Trigonal BaB2VO6 from first principles

The starting structure is that of BaB2TiO6 (R-3), with Ti replaced by V.

Method
VASP relaxed the atoms and the lattice in PBE+U, with PBE PAW potentials (B, O, V_pv, Ba_sv_GW), a 520 eV cutoff, Gaussian smearing of 0.05 eV, U = 3.25 eV on V d and 6×6×6 k-points along the computed cell's own vectors. r2SCAN was run once at that geometry, with no U, from the same starting spins. The spins are collinear and spin–orbit coupling is left out, so no moment has an orbital part. An atom's moment is the part within a sphere round it, so the atoms' moments needn't add up to the cell's. In a test, such moments on V to Ni lay typically 0.2 to 0.4 μB from measured ordered moments. In a test, a search of spin orders like the one below ended with antiparallel spins for three in four known antiferromagnets, and with parallel ones for seven in eight ferromagnets.

Computing times, on virtual CPUs of a shared server
Method | k-points | Work | Runs | Total CPU time
PBE+U (VASP) | 6×6×6 | 1 cell of 10 atoms, relaxed | 7 | 1.8 h
r2SCAN (VASP) | 6×6×6 | 1 cell of 10 atoms, fixed geometry | 1 | 12 min
A total includes any relaxation, mostly from another method's geometry, and further runs for band edges, spin states, other properties or references, whose cells and meshes can differ.

The PBE+U formation energy is against the pure elements, each relaxed by the same method but with no U on V. It includes the fitted corrections of Wang et al. (2021) that the Materials Project uses: −0.687 eV for each O and −1.700 eV for each V. In a test on known compounds, such values lay typically 0.05 eV per atom from measured enthalpies, and over 0.18 in one case of ten. It doesn't show whether the crystal is stable against other compounds.

Structure
The crystal is trigonal, R-3 (No. 148, hexagonal axes), with a = 5.050 Å, c = 16.736 Å. These and the sites are of the conventional cell, and the computed one has 10 atoms.

Element | Site | Position | Spin moment in PBE+U (μB) | Spin moment in r2SCAN (μB)
B | 6c | 0, 0, 0.2309 | 0.01 | 0.01
O | 18f | 0.4592, 0.0240, 0.0981 | −0.01 | −0.02
V | 3b | 0, 0, 1/2 | 1.03 | 1.02
Ba | 3a | 0, 0, 0 | 0.00 | 0.00

Results
Net spin moment of the 10-atom cell: PBE+U gives 1.00 μB, r2SCAN gives 0.99 μB
Formation energy: PBE+U gives −2.922 eV/atom
Volume: PBE+U gives 12.32 Å³ per atom

In PBE+U the state given has parallel spins, and a gap at the computed k-points. Its spins started with sizes of 3 μB on V. The crystal was first relaxed from a start with parallel spins, and two other patterns of signs were then tried at that geometry. The first state is the one given. The nearest other had antiparallel spins that cancel, and lay within 1 meV per atom of V of it, above or below. So small a difference leaves the true order open. The relaxation kept the symmetry of the atoms and their starting spins. Any distortions of under 0.02 Å were then averaged out.